Relaxed structures: LiSc

Films of LiSc with (100) faces were cut to different thicknesses. Each has the bulk's composition, and bare surfaces. Indices refer to the conventional cell of the ordered crystal (P4/nmm). On the cubic axes of the simpler crystal in which Sc and Li aren't told apart, (100) is of the type {110}. The in-plane lattice was held at the bulk's, and all atoms relaxed.

LiSc (P4/nmm), relaxed in PBEsol:
{"group": "P4/nmm", "origin": 2, "cell": {"a": 3.164, "c": 17.576}, "sites": [["Li", "2c", 0.25, 0.25, 0.4417], ["Li", "2c", 0.25, 0.25, 0.6726], ["Sc", "2c", 0.25, 0.25, 0.1957], ["Sc", "2c", 0.25, 0.25, 0.933]]}

The (100) surface of LiSc (P4/nmm), 4.8 Å film, relaxed in PBEsol:
12
Lattice="3.1638 0 0 0 17.5759 0 0 0 16.2084" pbc="T T F"
Li 0 2.734 5.911
Li 0 10.752 5.865
Sc 0 13.904 5.903
Sc 0 17.204 6.48
Li 1.582 1.718 8.104
Li 1.582 4.458 8.104
Sc 1.582 12.326 8.104
Sc 1.582 15.228 8.104
Sc 0 17.204 9.728
Li 0 2.734 10.297
Li 0 10.752 10.344
Sc 0 13.904 10.305

The (100) surface of LiSc (P4/nmm), 6.4 Å film, relaxed in PBEsol:
16
Lattice="3.1638 0 0 0 17.5759 0 0 0 17.8127" pbc="T T F"
Li 0 10.12 5.774
Sc 0 16.812 6.302
Sc 0 13.249 6.52
Li 1.582 1.904 7.558
Li 1.582 7.924 7.727
Li 0 4.849 7.762
Sc 1.582 11.006 8.292
Sc 1.582 15.332 8.253
Sc 0 17.555 9.521
Sc 0 13.229 9.56
Li 0 3.061 10.086
Li 1.582 6.136 10.05
Li 0 9.081 10.254
Sc 1.582 15.312 11.292
Sc 1.582 11.749 11.511
Li 1.582 0.865 12.038

The (100) surface of LiSc (P4/nmm), 8.0 Å film, relaxed in PBEsol:
20
Lattice="3.1638 0 0 0 17.5759 0 0 0 19.4169" pbc="T T F"
Li 0 9.799 5.564
Sc 0 12.888 6.587
Sc 0 17.059 6.637
Li 0 4.513 6.813
Li 1.582 7.375 7.312
Sc 1.582 10.572 8.101
Li 1.582 2.143 8.16
Sc 1.582 15.04 8.223
Li 0 4.992 9.708
Li 0 8.219 9.708
Sc 0 12.713 9.708
Sc 0 17.307 9.708
Sc 1.582 15.04 11.194
Li 1.582 2.143 11.257
Sc 1.582 10.572 11.316
Li 1.582 7.375 12.105
Li 0 4.513 12.604
Sc 0 12.888 12.83
Sc 0 17.059 12.78
Li 0 9.799 13.853

The (100) surface of LiSc (P4/nmm), 9.6 Å film, relaxed in PBEsol:
24
Lattice="3.1638 0 0 0 17.5759 0 0 0 21.0211" pbc="T T F"
Sc 0 16.584 6.306
Li 0 4.856 6.697
Sc 0 13.212 6.662
Li 0 8.104 6.935
Li 1.582 1.822 7.123
Sc 1.582 10.833 8.159
Sc 1.582 15.231 8.362
Li 0 3.435 9.138
Li 1.582 6.185 9.101
Sc 0 0.157 9.415
Sc 0 12.937 9.718
Li 0 8.746 9.76
Li 1.582 2.238 11.261
Sc 1.582 15.624 11.303
Sc 1.582 10.828 11.606
Li 0 4.8 11.92
Li 1.582 7.55 11.883
Sc 0 13.33 12.659
Sc 0 0.152 12.862
Li 0 9.163 13.899
Li 1.582 2.881 14.086
Li 1.582 6.129 14.324
Sc 1.582 15.349 14.359
Sc 1.582 11.976 14.715
